Ba4Cu2Au (C2/m)

Ba4Cu2Au was built from Ba4Au3 (C2/m) by replacing 66.7% of the Au by Cu in an ordered pattern.

How was it computed?
Structure relaxed by r2SCAN in a DFT program. Relaxed separately: PBEsol and the machine-learned potential PET-OMat-S.

Computing times, on virtual CPUs of a shared AMD EPYC server
Method | k-points | One run
r2SCAN | 8×5×8 | 2.4 min on 1 CPU
PBEsol | 8×5×8 | 1.7 min on 1 CPU
r2SCAN+SOC | 8×5×8 | 2.2 min on 12 CPUs
PET-OMat-S | n/a | under 1 s on 1 CPU
One run is the wall time to compute the 7-atom cell from scratch, at fixed geometry with those k-points, plus any analysis of its bands, orbitals and charges, which differs between methods.

The density of states is a broadened average over interpolated bands, and can be 20% or more from the value at the Fermi level itself.

What does the calculation predict?
Property | r2SCAN | PBEsol | PET-OMat-S
Formation energy (eV/atom) | −0.171 | −0.128 | −0.166
Volume per atom (Å³) | 38.98 | 36.46 | 39.67
Bulk modulus (GPa) | 19 | 20 | 17
Density of states within 0.4 eV of E_F (states/eV per atom) | 0.76 | 0.78 | n/a
Shear modulus (GPa) | 9 | 10 | 8
Debye temperature from elasticity (K) | 130 | 130 | 117

It has no band gap in r2SCAN.

What is known of its stability?
At 0 K, PBEsol finds no imaginary vibration at the zone centre.

Where are the atoms?
The crystal is monoclinic (C2/m). Its primitive cell in fractional coordinates:
a, b, c = 4.967, 8.233, 8.366 Å; α, β, γ = 121.68°, 107.27°, 90°
Ba 0.1518 0.5149 0.3036
Ba 0.8482 0.4851 0.6964
Ba 0.3968 0.1052 0.7936
Ba 0.6032 0.8948 0.2064
Au 0 0 0
Cu 0.1979 0.1874 0.3957
Cu 0.8021 0.8126 0.6043